Pr5Fe2In4 (Pbam)

The starting structure is that of Tb5Pd2In4 (Pbam), with Tb replaced by Pr, and Pd replaced by Fe.

VASP relaxed the atoms and the lattice in PBE, with PBE PAW potentials (Fe_pv, In_d, Pr_3), a 520 eV cutoff, Gaussian smearing of 0.1 eV and 3×2×7 k-points along the computed cell's own vectors. The spins are collinear and spin–orbit coupling is left out, so no moment has an orbital part. An atom's moment is the part within a sphere round it, so the atoms' moments needn't add up to the cell's. In a test, such moments on V to Ni lay typically 0.2 to 0.4 μB from measured ordered moments. In a test, a search of spin orders like the one below ended with antiparallel spins for three in four known antiferromagnets, and with parallel ones for seven in eight ferromagnets.

Computing times, on virtual CPUs of a shared Intel Xeon server
Method | k-points | Work | Runs | Total CPU time
PBE (VASP) | 3×2×7 | 1 cell of 22 atoms, relaxed | 6 | 16 h
A total includes any relaxation, mostly from another method's geometry, and further runs for band edges, spin states, other properties or references, whose cells and meshes can differ.

The 4f electrons of Pr are frozen in the core, as in Pr³⁺, so no computed moment includes theirs. By Hund's rules the free ion has 3.2 μB, from spin and orbit together, and a crystal's field can lower that. The PBE formation energy is against the pure elements, each relaxed by the same method, and has no fitted corrections. In a test on known compounds, such values lay typically 0.05 eV per atom from measured enthalpies, and over 0.18 in one case of ten. It doesn't show whether the crystal is stable against other compounds.

Property | Method and value
Net spin moment of the 22-atom cell, without the 4f electrons of Pr | PBE gives 5.20 μB
Formation energy | PBE gives −0.257 eV/atom
Volume | PBE gives 26.43 Å³ per atom

In PBE the state given has parallel spins, and no gap or one of under 0.1 eV. Its spins started with sizes of 3 μB on Fe. The crystal was first relaxed from a start with parallel spins, and two other patterns of signs were then tried at that geometry. The first state is the one given. The nearest other had antiparallel spins that cancel, and lay 5 meV per atom of Fe above it. So small a difference leaves the true order open. The relaxation kept the symmetry of the atoms and their starting spins. Any distortions of under 0.02 Å were then averaged out.

The crystal is orthorhombic, Pbam (No. 55), with a = 8.193 Å, b = 18.692 Å, c = 3.798 Å. These and the sites are of the conventional cell, and the computed one has 22 atoms.

Element | Site | Position | Spin moment in PBE, without the 4f electrons of Pr (μB)
Fe | 4h | 0.0138, 0.3041, 1/2 | 2.04
In | 4h | 0.2907, 0.0736, 1/2 | −0.01
In | 4h | 0.4300, 0.3476, 1/2 | −0.01
Pr | 2a | 0, 0, 0 | −0.07
Pr | 4g | 0.2418, 0.2229, 0 | −0.18
Pr | 4g | 0.1169, 0.4138, 0 | −0.17